Relaxed structures: TaSi2C3

In TaSi2C3, every Ta atom was replaced by Ti or V. Each began in the structure of TaSi2C3, and the atoms and the lattice relaxed within its symmetry.

TaSi2C3 (P3m1), relaxed in MS1 (VASP):
{"group": "P3m1", "cell": {"a": 3.163, "c": 8.067}, "sites": [["C", "1a", 0, 0, 0.3097], ["C", "1b", "1/3", "2/3", 0.0008], ["C", "1c", "2/3", "1/3", 0.6919], ["Si", "1b", "1/3", "2/3", 0.2408], ["Si", "1c", "2/3", "1/3", 0.9283], ["Ta", "1a", 0, 0, 0.5785]]}

TiSi2C3 (P3m1), relaxed in MS1 (VASP):
{"group": "P3m1", "cell": {"a": 3.154, "c": 7.891}, "sites": [["C", "1a", 0, 0, 0.3168], ["C", "1b", "1/3", "2/3", 0.0007], ["C", "1c", "2/3", "1/3", 0.6845], ["Si", "1b", "1/3", "2/3", 0.2432], ["Si", "1c", "2/3", "1/3", 0.923], ["Ti", "1a", 0, 0, 0.5818]]}

TiSi2C3 (P3m1), relaxed in HSE06 (our DFT code):
{"group": "P3m1", "cell": {"a": 3.14, "c": 7.841}, "sites": [["C", "1a", 0, 0, 0.3181], ["C", "1b", "1/3", "2/3", 0.0007], ["C", "1c", "2/3", "1/3", 0.6827], ["Si", "1b", "1/3", "2/3", 0.2436], ["Si", "1c", "2/3", "1/3", 0.9228], ["Ti", "1a", 0, 0, 0.5821]]}

VSi2C3 (P3m1), spin-polarized, relaxed in r2SCAN (our DFT code):
{"group": "P3m1", "cell": {"a": 3.093, "c": 7.808}, "sites": [["C", "1a", 0, 0, 0.3212], ["C", "1b", "1/3", "2/3", 0.0009], ["C", "1c", "2/3", "1/3", 0.6793], ["Si", "1b", "1/3", "2/3", 0.2461], ["Si", "1c", "2/3", "1/3", 0.9225], ["V", "1a", 0, 0, 0.58]]}

VSi2C3 (P3m1), spin-polarized, relaxed in PBEsol (our DFT code):
{"group": "P3m1", "cell": {"a": 3.084, "c": 7.762}, "sites": [["C", "1a", 0, 0, 0.323], ["C", "1b", "1/3", "2/3", 0.0008], ["C", "1c", "2/3", "1/3", 0.6765], ["Si", "1b", "1/3", "2/3", 0.2477], ["Si", "1c", "2/3", "1/3", 0.922], ["V", "1a", 0, 0, 0.58]]}

VSi2C3 (P3m1), spin-polarized, relaxed in LDA (GPAW):
{"group": "P3m1", "cell": {"a": 3.068, "c": 7.713}, "sites": [["C", "1a", 0, 0, 0.3238], ["C", "1b", "1/3", "2/3", 0.0008], ["C", "1c", "2/3", "1/3", 0.6757], ["Si", "1b", "1/3", "2/3", 0.2481], ["Si", "1c", "2/3", "1/3", 0.9216], ["V", "1a", 0, 0, 0.58]]}

VSi2C3 (P3m1), spin-polarized, relaxed in MS1 (VASP):
{"group": "P3m1", "cell": {"a": 3.1, "c": 7.855}, "sites": [["C", "1a", 0, 0, 0.3196], ["C", "1b", "1/3", "2/3", 0.0008], ["C", "1c", "2/3", "1/3", 0.6815], ["Si", "1b", "1/3", "2/3", 0.2455], ["Si", "1c", "2/3", "1/3", 0.9231], ["V", "1a", 0, 0, 0.5795]]}

VSi2C3 (P3m1), spin-polarized, relaxed in HSE06 (our DFT code):
{"group": "P3m1", "cell": {"a": 3.083, "c": 7.801}, "sites": [["C", "1a", 0, 0, 0.3218], ["C", "1b", "1/3", "2/3", 0.0008], ["C", "1c", "2/3", "1/3", 0.6788], ["Si", "1b", "1/3", "2/3", 0.2459], ["Si", "1c", "2/3", "1/3", 0.923], ["V", "1a", 0, 0, 0.5797]]}

TiSi2C3 (P3m1), held on the lattice of TaSi2C3, relaxed in r2SCAN (our DFT code):
{"group": "P3m1", "cell": {"a": 3.164, "c": 8.051}, "sites": [["C", "1a", 0, 0, 0.3173], ["C", "1b", "1/3", "2/3", 0.0008], ["C", "1c", "2/3", "1/3", 0.6847], ["Si", "1b", "1/3", "2/3", 0.2426], ["Si", "1c", "2/3", "1/3", 0.9228], ["Ti", "1a", 0, 0, 0.5819]]}

TiSi2C3 (P3m1), held on the lattice of TaSi2C3, relaxed in PBEsol (our DFT code):
{"group": "P3m1", "cell": {"a": 3.155, "c": 8.04}, "sites": [["C", "1a", 0, 0, 0.3179], ["C", "1b", "1/3", "2/3", 0.0009], ["C", "1c", "2/3", "1/3", 0.6842], ["Si", "1b", "1/3", "2/3", 0.2431], ["Si", "1c", "2/3", "1/3", 0.9227], ["Ti", "1a", 0, 0, 0.5812]]}

TiSi2C3 (P3m1), held on the lattice of TaSi2C3, relaxed in LDA (GPAW):
{"group": "P3m1", "cell": {"a": 3.137, "c": 7.994}, "sites": [["C", "1a", 0, 0, 0.3181], ["C", "1b", "1/3", "2/3", 0.001], ["C", "1c", "2/3", "1/3", 0.6839], ["Si", "1b", "1/3", "2/3", 0.2434], ["Si", "1c", "2/3", "1/3", 0.9226], ["Ti", "1a", 0, 0, 0.581]]}

TiSi2C3 (P3m1), held on the lattice of TaSi2C3, relaxed in MS1 (VASP):
{"group": "P3m1", "cell": {"a": 3.163, "c": 8.067}, "sites": [["C", "1a", 0, 0, 0.3167], ["C", "1b", "1/3", "2/3", 0.0009], ["C", "1c", "2/3", "1/3", 0.6858], ["Si", "1b", "1/3", "2/3", 0.2421], ["Si", "1c", "2/3", "1/3", 0.9231], ["Ti", "1a", 0, 0, 0.5815]]}

TiSi2C3 (P3m1), held on the lattice of TaSi2C3, relaxed in HSE06 (our DFT code):
{"group": "P3m1", "cell": {"a": 3.16, "c": 8.036}, "sites": [["C", "1a", 0, 0, 0.318], ["C", "1b", "1/3", "2/3", 0.0008], ["C", "1c", "2/3", "1/3", 0.6838], ["Si", "1b", "1/3", "2/3", 0.2426], ["Si", "1c", "2/3", "1/3", 0.9228], ["Ti", "1a", 0, 0, 0.5821]]}
